Relaxed structures: ZnNiO2

In ZnNiO2, every Ni atom was replaced by Cr, Fe or Co. Each began in the structure of ZnNiO2, and the atoms and the lattice relaxed within its symmetry.

ZnNiO2 (Pmmm), spin-polarized, relaxed in PBEsol:
{"group": "Pmmm", "cell": {"a": 2.96, "b": 2.967, "c": 4.197}, "sites": [["Ni", "1h", 0.5, 0.5, 0.5], ["O", "1c", 0, 0, 0.5], ["O", "1f", 0.5, 0.5, 0], ["Zn", "1a", 0, 0, 0]]}

ZnFeO2 (Pmmm), spin-polarized, relaxed in PBEsol:
{"group": "Pmmm", "cell": {"a": 2.914, "b": 3.114, "c": 4.264}, "sites": [["Fe", "1h", 0.5, 0.5, 0.5], ["O", "1c", 0, 0, 0.5], ["O", "1f", 0.5, 0.5, 0], ["Zn", "1a", 0, 0, 0]]}
